Relaxed structures: SnSi4C5

Biaxial strain was applied to SnSi4C5 in the (10-10) plane. Positive strain is tensile. Indices refer to the conventional cell of the ordered crystal (R3m). The atoms and the rest of the lattice relaxed, so that the only stress is the imposed one.

SnSi4C5 (R3m), -1.5% biaxial strain in the (10-10) plane, relaxed in PBEsol (VASP):
{"group": "Cm", "cell": {"a": 5.531, "b": 3.126, "c": 13.003, "beta": 98.07}, "sites": [["C", "2a", 0.1039, 0.5, 0.8003], ["C", "2a", 0.1377, 0, 0.4183], ["C", "2a", 0.3705, 0.5, 0.6079], ["C", "2a", 0.3887, 0, 0.18], ["C", "2a", 0.497, 0.5, 0.9914], ["Si", "2a", 0.0542, 0.5, 0.6548], ["Si", "2a", 0.3207, 0.5, 0.4627], ["Si", "2a", 0.3441, 0, 0.0378], ["Si", "2a", 0.4508, 0.5, 0.8464], ["Sn", "2a", 0.0822, 0, 0.2505]]}

SnSi4C5 (R3m), -0.75% biaxial strain in the (10-10) plane, relaxed in PBEsol (VASP):
{"group": "Cm", "cell": {"a": 5.513, "b": 3.15, "c": 13.1, "beta": 98.03}, "sites": [["C", "2a", 0.1019, 0.5, 0.8001], ["C", "2a", 0.1386, 0, 0.4181], ["C", "2a", 0.3699, 0.5, 0.6077], ["C", "2a", 0.391, 0, 0.1799], ["C", "2a", 0.497, 0.5, 0.9913], ["Si", "2a", 0.0529, 0.5, 0.6549], ["Si", "2a", 0.3209, 0.5, 0.4629], ["Si", "2a", 0.3451, 0, 0.038], ["Si", "2a", 0.4498, 0.5, 0.8466], ["Sn", "2a", 0.0829, 0, 0.2504]]}

SnSi4C5 (R3m), +0.75% biaxial strain in the (10-10) plane, relaxed in PBEsol (VASP):
{"group": "Cm", "cell": {"a": 5.481, "b": 3.197, "c": 13.295, "beta": 97.94}, "sites": [["C", "2a", 0.0982, 0.5, 0.7999], ["C", "2a", 0.1401, 0, 0.418], ["C", "2a", 0.3686, 0.5, 0.6075], ["C", "2a", 0.3954, 0, 0.1796], ["C", "2a", 0.4971, 0.5, 0.9911], ["Si", "2a", 0.0505, 0.5, 0.6552], ["Si", "2a", 0.3211, 0.5, 0.4632], ["Si", "2a", 0.347, 0, 0.0384], ["Si", "2a", 0.448, 0.5, 0.8469], ["Sn", "2a", 0.084, 0, 0.2503]]}

SnSi4C5 (R3m), +1.5% biaxial strain in the (10-10) plane, relaxed in PBEsol (VASP):
{"group": "Cm", "cell": {"a": 5.466, "b": 3.221, "c": 13.393, "beta": 97.89}, "sites": [["C", "2a", 0.0966, 0.5, 0.7998], ["C", "2a", 0.1408, 0, 0.418], ["C", "2a", 0.3681, 0.5, 0.6075], ["C", "2a", 0.3974, 0, 0.1794], ["C", "2a", 0.4971, 0.5, 0.991], ["Si", "2a", 0.0495, 0.5, 0.6553], ["Si", "2a", 0.3212, 0.5, 0.4633], ["Si", "2a", 0.3478, 0, 0.0385], ["Si", "2a", 0.4472, 0.5, 0.8471], ["Sn", "2a", 0.0844, 0, 0.2501]]}

SnSi4C5 (R3m), +1.5% biaxial strain in the (10-10) plane, other dimensions held, relaxed in PBEsol (VASP):
{"group": "Cm", "cell": {"a": 5.497, "b": 3.221, "c": 13.392, "beta": 97.86}, "sites": [["C", "2a", 0.0976, 0.5, 0.7999], ["C", "2a", 0.1405, 0, 0.418], ["C", "2a", 0.3685, 0.5, 0.6075], ["C", "2a", 0.396, 0, 0.1796], ["C", "2a", 0.4971, 0.5, 0.9911], ["Si", "2a", 0.0502, 0.5, 0.6552], ["Si", "2a", 0.3213, 0.5, 0.4632], ["Si", "2a", 0.3472, 0, 0.0385], ["Si", "2a", 0.4477, 0.5, 0.8471], ["Sn", "2a", 0.0838, 0, 0.25]]}
